Tetragonal Hf3SiCN3 from first principles

Hf3SiCN3 was built from Hf3TiCN3 (P4mm; itself made from HfN by substitution) by replacing Ti by Si.

r2SCAN: meta-GGA DFT (VASP), gave the structure
PBE: plane-wave DFT (VASP), relaxed for itself
PET-OMAD-S: machine-learned potential, relaxed for itself

Computing times, on virtual CPUs of a shared server
Method | k-points | Work | Runs | Total CPU time
r2SCAN (VASP) | 11×11×4 | 3 cells of 8 atoms, relaxed | 17 | 52 min
PBE (VASP) | 11×11×4 | 3 cells of 8 atoms, relaxed | 15 | 16 min
rSCAN (VASP) | 11×11×4 | 3 cells of 8 atoms, fixed geometry | 10 | 24 min
PET-OMAD-S | n/a | 3 cells of 8 atoms, relaxed, some with phonons and elastic constants | 108 | 1.3 min
This crystal was computed as one of a series. A total includes any relaxation, mostly from another method's geometry, and further runs for band edges, spin states, other properties or references, whose cells and meshes can differ.

A machine-learned potential finds that this structure, once disturbed, distorts and gains at least 127 meV per atom. The formation energy's elemental references include diamond-cubic C. The density of states is a broadened average over interpolated bands, and can be 20% or more from the value at the Fermi level itself.

The crystal is tetragonal (P4mm). Its primitive cell in POSCAR format:
Hf3SiCN3
1.0
0 -2.2467 2.2467
0 2.2467 2.2467
-9.1082 0 0
C N Si Hf
1 3 1 3
Direct
0 0 0.2355
0 0 0.7382
0.5 0.5 0.5048
0.5 0.5 0.9971
0 0 0.0302
0.5 0.5 0.7543
0 0 0.491
0.5 0.5 0.2489

At 0 K, PET-OMAD-S finds it unstable, with imaginary vibration at the zone centre (down to 328i cm⁻¹).

Method | Formation energy (eV/atom) | Volume per atom (Å³) | Density of states at E_F (states/eV per atom)
r2SCAN | −1.194 | 11.49 | 0.23
PBE | −1.037 | 11.64 | 0.25
PET-OMAD-S | −1.195 | 11.28 | n/a

It has no band gap in r2SCAN.